Relaxed structures: SnSi3

In SnSi3, every Sn atom was replaced by C, Ge or Pb. Each began in the structure of SnSi3, and the atoms and the lattice relaxed within its symmetry.

PbSi3 (P3m1), relaxed in PBE (VASP):
{"group": "P3m1", "cell": {"a": 4.099, "c": 6.868}, "sites": [["Pb", "1a", 0, 0, 0.4317], ["Si", "1a", 0, 0, 0.0384], ["Si", "1c", "2/3", "1/3", 0.5926], ["Si", "1c", "2/3", "1/3", 0.9373]]}

GeSi3 (P3m1), held on the lattice of SnSi3, relaxed in PBE (VASP):
{"group": "P3m1", "cell": {"a": 4.053, "c": 6.727}, "sites": [["Ge", "1a", 0, 0, 0.4377], ["Si", "1a", 0, 0, 0.0578], ["Si", "1c", "2/3", "1/3", 0.5678], ["Si", "1c", "2/3", "1/3", 0.9368]]}
